Relaxed structures: Ti2NbSb

Films of Ti2NbSb with (110) faces were cut to different thicknesses. Each has the bulk's composition, and bare surfaces. Indices refer to the conventional cell of the ordered crystal (P4/mmm). The in-plane lattice was held at the bulk's, and all atoms relaxed.

The (110) surface of Ti2NbSb (P4/mmm), 4.9 Å film, relaxed in r2SCAN:
8
Lattice="5.9734 0 0 0 4.9243 0 0 0 15.4375" pbc="T T F"
Sb 2.987 0 6.036
Nb 0 0 6.495
Ti 1.503 2.462 6.823
Ti 4.471 2.462 6.823
Ti 1.503 0 8.614
Ti 4.471 0 8.614
Nb 0 2.462 8.942
Sb 2.987 2.462 9.401

The (110) surface of Ti2NbSb (P4/mmm), 4.9 Å film, relaxed in PBEsol:
8
Lattice="5.9191 0 0 0 4.875 0 0 0 15.4375" pbc="T T F"
Sb 2.96 0 6.042
Nb 0 0 6.509
Ti 1.501 2.437 6.832
Ti 4.418 2.437 6.832
Ti 1.501 0 8.606
Ti 4.418 0 8.606
Nb 0 2.437 8.928
Sb 2.96 2.437 9.395

The (110) surface of Ti2NbSb (P4/mmm), 4.9 Å film, relaxed in r2SCAN+SOC:
8
Lattice="5.9732 0 0 0 4.9243 0 0 0 15.4375" pbc="T T F"
Sb 2.987 0 6.037
Nb 0 0 6.495
Ti 1.503 2.462 6.823
Ti 4.471 2.462 6.823
Ti 1.503 0 8.614
Ti 4.471 0 8.614
Nb 0 2.462 8.943
Sb 2.987 2.462 9.4

The (110) surface of Ti2NbSb (P4/mmm), 7.3 Å film, relaxed in r2SCAN:
12
Lattice="5.9734 0 0 0 4.9243 0 0 0 17.875" pbc="T T F"
Sb 2.987 0 6.118
Nb 0 0 6.589
Ti 1.418 2.462 6.619
Ti 4.555 2.462 6.619
Ti 1.456 0 8.937
Ti 4.517 0 8.937
Nb 0 2.462 8.937
Sb 2.987 2.462 8.937
Nb 0 0 11.286
Ti 1.418 2.462 11.256
Ti 4.555 2.462 11.256
Sb 2.987 0 11.757

The (110) surface of Ti2NbSb (P4/mmm), 7.3 Å film, relaxed in PBEsol:
12
Lattice="5.9191 0 0 0 4.875 0 0 0 17.875" pbc="T T F"
Sb 2.96 0 6.158
Nb 0 0 6.624
Ti 1.407 2.437 6.639
Ti 4.512 2.437 6.639
Ti 1.445 0 8.937
Ti 4.474 0 8.937
Nb 0 2.437 8.937
Sb 2.96 2.437 8.937
Ti 1.407 2.437 11.236
Ti 4.512 2.437 11.236
Nb 0 0 11.251
Sb 2.96 0 11.717

The (110) surface of Ti2NbSb (P4/mmm), 7.3 Å film, relaxed in r2SCAN+SOC:
12
Lattice="5.9732 0 0 0 4.9243 0 0 0 17.875" pbc="T T F"
Sb 2.987 0 6.116
Nb 0 0 6.59
Ti 1.419 2.462 6.619
Ti 4.555 2.462 6.619
Ti 1.456 0 8.937
Ti 4.517 0 8.937
Nb 0 2.462 8.937
Sb 2.987 2.462 8.937
Nb 0 0 11.285
Ti 1.419 2.462 11.256
Ti 4.555 2.462 11.256
Sb 2.987 0 11.759

The (110) surface of Ti2NbSb (P4/mmm), 9.7 Å film, relaxed in r2SCAN:
16
Lattice="5.9734 0 0 0 4.9243 0 0 0 20.3125" pbc="T T F"
Sb 2.987 0 6.085
Nb 0 0 6.582
Ti 1.423 2.462 6.632
Ti 4.55 2.462 6.632
Ti 1.462 0 8.87
Ti 4.511 0 8.87
Nb 0 2.462 8.969
Sb 2.987 2.462 8.972
Nb 0 0 11.344
Sb 2.987 0 11.341
Ti 1.462 2.462 11.442
Ti 4.511 2.462 11.442
Ti 1.423 0 13.681
Ti 4.55 0 13.681
Nb 0 2.462 13.731
Sb 2.987 2.462 14.228

The (110) surface of Ti2NbSb (P4/mmm), 9.7 Å film, relaxed in PBEsol:
16
Lattice="5.9191 0 0 0 4.875 0 0 0 20.3125" pbc="T T F"
Sb 2.96 0 6.137
Nb 0 0 6.623
Ti 1.412 2.437 6.663
Ti 4.507 2.437 6.663
Ti 1.448 0 8.885
Ti 4.471 0 8.885
Nb 0 2.437 8.982
Sb 2.96 2.437 8.98
Nb 0 0 11.331
Sb 2.96 0 11.332
Ti 1.448 2.437 11.427
Ti 4.471 2.437 11.427
Ti 1.412 0 13.649
Ti 4.507 0 13.649
Nb 0 2.437 13.69
Sb 2.96 2.437 14.175

The (110) surface of Ti2NbSb (P4/mmm), 9.7 Å film, relaxed in r2SCAN+SOC:
16
Lattice="5.9732 0 0 0 4.9243 0 0 0 20.3125" pbc="T T F"
Sb 2.987 0 6.084
Nb 0 0 6.582
Ti 1.423 2.462 6.631
Ti 4.55 2.462 6.631
Ti 1.462 0 8.871
Ti 4.511 0 8.871
Nb 0 2.462 8.969
Sb 2.987 2.462 8.971
Nb 0 0 11.344
Sb 2.987 0 11.342
Ti 1.462 2.462 11.442
Ti 4.511 2.462 11.442
Ti 1.423 0 13.681
Ti 4.55 0 13.681
Nb 0 2.462 13.73
Sb 2.987 2.462 14.228

The (110) surface of Ti2NbSb (P4/mmm), 12.2 Å film, relaxed in r2SCAN:
20
Lattice="5.9734 0 0 0 4.9243 0 0 0 22.75" pbc="T T F"
Sb 2.987 0 6.083
Nb 0 0 6.581
Ti 1.419 2.462 6.609
Ti 4.554 2.462 6.609
Ti 1.464 0 8.869
Ti 4.509 0 8.869
Nb 0 2.462 8.947
Sb 2.987 2.462 8.939
Nb 0 0 11.375
Sb 2.987 0 11.375
Ti 1.462 2.462 11.375
Ti 4.511 2.462 11.375
Nb 0 2.462 13.803
Sb 2.987 2.462 13.811
Ti 1.464 0 13.881
Ti 4.509 0 13.881
Ti 1.419 2.462 16.141
Ti 4.554 2.462 16.141
Nb 0 0 16.169
Sb 2.987 0 16.667

The (110) surface of Ti2NbSb (P4/mmm), 12.2 Å film, relaxed in PBEsol:
20
Lattice="5.9191 0 0 0 4.875 0 0 0 22.75" pbc="T T F"
Sb 2.96 0 6.149
Nb 0 0 6.635
Ti 1.407 2.437 6.654
Ti 4.512 2.437 6.654
Ti 1.452 0 8.896
Ti 4.468 0 8.896
Nb 0 2.437 8.973
Sb 2.96 2.437 8.961
Nb 0 0 11.375
Sb 2.96 0 11.375
Ti 1.443 2.437 11.375
Ti 4.476 2.437 11.375
Nb 0 2.437 13.777
Sb 2.96 2.437 13.789
Ti 1.452 0 13.854
Ti 4.468 0 13.854
Nb 0 0 16.115
Ti 1.407 2.437 16.096
Ti 4.512 2.437 16.096
Sb 2.96 0 16.601

The (110) surface of Ti2NbSb (P4/mmm), 12.2 Å film, relaxed in r2SCAN+SOC:
20
Lattice="5.9732 0 0 0 4.9243 0 0 0 22.75" pbc="T T F"
Sb 2.987 0 6.083
Nb 0 0 6.582
Ti 1.419 2.462 6.609
Ti 4.555 2.462 6.609
Ti 1.464 0 8.87
Ti 4.509 0 8.87
Nb 0 2.462 8.947
Sb 2.987 2.462 8.938
Nb 0 0 11.375
Sb 2.987 0 11.375
Ti 1.462 2.462 11.375
Ti 4.511 2.462 11.375
Nb 0 2.462 13.803
Sb 2.987 2.462 13.812
Ti 1.464 0 13.88
Ti 4.509 0 13.88
Ti 1.419 2.462 16.141
Ti 4.555 2.462 16.141
Nb 0 0 16.168
Sb 2.987 0 16.667
